Triclinic AuAgF5 from first principles

The starting structure is a calculated one, made by putting other elements into a structure from the Materials Project or the Crystallography Open Database and relaxing it with the learned potential PET-OMat.

Method
We optimised the atoms and lattice with plane-wave r2SCAN in VASP, keeping the symmetry. For comparison we relaxed it with PBEsol (VASP).

Computing times, on virtual CPUs of a shared AMD EPYC server
Method | k-points | One run
r2SCAN (VASP) | 10×8×7 | not given
r2SCAN (GPAW) | 10×8×7 | 11 min on 8 CPUs
PBEsol (VASP) | 10×8×7 | not given
One run is the wall time to compute the 7-atom cell from scratch, at fixed geometry with those k-points, plus any analysis of its bands, orbitals and charges, which differs between methods.

The density of states is a broadened average over interpolated bands, and can be 20% or more from the value at the Fermi level itself.

Structure
The crystal is triclinic, P-1 (No. 2), with a = 4.025 Å, b = 4.703 Å, c = 6.004 Å, α = 93.0°, β = 101.0°, γ = 106.8°. Its sites are F 1d (1/2, 0, 0), 2i (0.127, 0.408, 0.810), 2i (0.218, 0.221, 0.382); Ag 1a (0, 0, 0); Au 1g (0, 1/2, 1/2).

Properties
Method | Formation energy (eV/atom) | Volume per atom (Å³) | Density of states at E_F (states/eV per atom)
r2SCAN | −1.261 | 15.16 | 0.10
PBEsol | −1.089 | 15.53 | 0.15

It has no band gap in r2SCAN, and the states at the Fermi level are mainly Ag d and F p. Local-orbital vdW-DF-cx in the program SIESTA has no result, as its relaxation didn't settle in 14 steps. The hybrid HSE06 in the program VASP has no result, as it failed a test of convergence.